Cubic Cu6MoO8 from first principles

The starting structure is a calculated one from the Alexandria database (agm003700307).

Structure relaxed by r2SCAN in the program VASP. Relaxed separately: the machine-learned potential SevenNet-0.

Computing times, on virtual CPUs of a shared Intel Xeon server
Method | k-points | One run
r2SCAN (VASP) | 5×5×5 | not given
r2SCAN (GPAW) | 5×5×5 | 10 min on 8 CPUs
mBEEF (VASP) | 5×5×5 | not given
SevenNet-0 | n/a | under 1 s on 1 CPU
PBEsol+DMFT (w2dynamics) | 6×6×6 | not given
One run is the wall time to compute the 15-atom cell from scratch, at fixed geometry with those k-points, plus any analysis of its bands, orbitals and charges, which differs between methods. DMFT's k-points and times are for primitive cells, which can have fewer atoms, and one run covers its bands and all the iterations of its loop.

The density of states is a broadened average over interpolated bands, and can be 20% or more from the value at the Fermi level itself. The k-mesh alone can make changes of about 3% in the density of states, so its trend here is hardly resolved.

The crystal is cubic (Pm-3). Its primitive cell in fractional coordinates:
a, b, c = 5.449, 5.449, 5.449 Å; α, β, γ = 90°, 90°, 90°
O 0.2271 0.2271 0.2271
O 0.7729 0.7729 0.7729
O 0.7729 0.7729 0.2271
O 0.2271 0.2271 0.7729
O 0.2271 0.7729 0.7729
O 0.7729 0.2271 0.2271
O 0.7729 0.2271 0.7729
O 0.2271 0.7729 0.2271
Cu 0.2551 0 0.5
Cu 0.7449 0 0.5
Cu 0.5 0.2551 0
Cu 0.5 0.7449 0
Cu 0 0.5 0.2551
Cu 0 0.5 0.7449
Mo 0 0 0

At 0 K, SevenNet-0 finds no imaginary vibration at the zone centre.

Property | Method and value
Formation energy (eV/atom) | r2SCAN gives −0.874
Volume per atom (Å³) | r2SCAN gives 10.79, SevenNet-0 gives 11.33
Bulk modulus (GPa) | SevenNet-0 gives 123
Density of states within 0.4 eV of E_F (states/eV per atom) | r2SCAN gives 0.73

It has no band gap in r2SCAN, and the states at the Fermi level are mainly Mo d and Cu d. In GPAW, r2SCAN gives a formation energy of −0.804 eV/atom. The hybrid HSE06 in the program VASP has no result, as it failed a test of convergence. Dynamical mean-field theory (PBEsol+DMFT in w2dynamics; U = 9.4 eV and J = 0.98 eV on Cu d; U = 3.7 eV and J = 0.53 eV on Mo d; a static U of 8 eV on O p) describes the paramagnet at 600 K. Such results depend on U and J, and a gap is typically 0.6 eV off. The paramagnet is an insulator, whose states are 67% Cu and Mo d just below the gap and 87% just above. It has a gap of about 1.6 eV and unscreened d moments of up to 1.8 μB.